Relaxed structures: Hf6NO

Hydrostatic pressure was applied to Hf6NO. The atoms and the lattice relaxed at each pressure.

Hf6NO (R-3), at 1.5 GPa, relaxed in r2SCAN:
{"group": "R-3", "cell": {"a": 5.543, "c": 15.412}, "sites": [["Hf", "18f", 0.0038, 0.6604, 0.2496], ["N", "3b", 0, 0, 0.5], ["O", "3a", 0, 0, 0]]}

Hf6NO (R-3), at 1.5 GPa, relaxed in PBEsol:
{"group": "R-3", "cell": {"a": 5.498, "c": 15.313}, "sites": [["Hf", "18f", 0.0036, 0.3422, 0.2496], ["N", "3b", 0, 0, 0.5], ["O", "3a", 0, 0, 0]]}

Hf6NO (R-3), at 1.5 GPa, relaxed in HSE06:
{"group": "R-3", "cell": {"a": 5.557, "c": 15.435}, "sites": [["Hf", "18f", 0.0039, 0.6592, 0.2496], ["N", "3b", 0, 0, 0.5], ["O", "3a", 0, 0, 0]]}

Hf6NO (R-3), at 3 GPa, relaxed in r2SCAN:
{"group": "R-3", "cell": {"a": 5.526, "c": 15.366}, "sites": [["Hf", "18f", 0.0037, 0.6609, 0.2496], ["N", "3b", 0, 0, 0.5], ["O", "3a", 0, 0, 0]]}

Hf6NO (R-3), at 3 GPa, relaxed in PBEsol:
{"group": "R-3", "cell": {"a": 5.482, "c": 15.266}, "sites": [["Hf", "18f", 0.0035, 0.6619, 0.2496], ["N", "3b", 0, 0, 0.5], ["O", "3a", 0, 0, 0]]}

Hf6NO (R-3), at 3 GPa, relaxed in HSE06:
{"group": "R-3", "cell": {"a": 5.541, "c": 15.39}, "sites": [["Hf", "18f", 0.0039, 0.3442, 0.2497], ["N", "3b", 0, 0, 0.5], ["O", "3a", 0, 0, 0]]}

Hf6NO (R-3), at 6 GPa, relaxed in r2SCAN:
{"group": "R-3", "cell": {"a": 5.495, "c": 15.278}, "sites": [["Hf", "18f", 0.0036, 0.6617, 0.2497], ["N", "3b", 0, 0, 0.5], ["O", "3a", 0, 0, 0]]}

Hf6NO (R-3), at 6 GPa, relaxed in PBEsol:
{"group": "R-3", "cell": {"a": 5.452, "c": 15.175}, "sites": [["Hf", "18f", 0.0034, 0.3406, 0.2497], ["N", "3b", 0, 0, 0.5], ["O", "3a", 0, 0, 0]]}

Hf6NO (R-3), at 6 GPa, relaxed in HSE06:
{"group": "R-3", "cell": {"a": 5.509, "c": 15.303}, "sites": [["Hf", "18f", 0.0037, 0.3433, 0.2497], ["N", "3b", 0, 0, 0.5], ["O", "3a", 0, 0, 0]]}
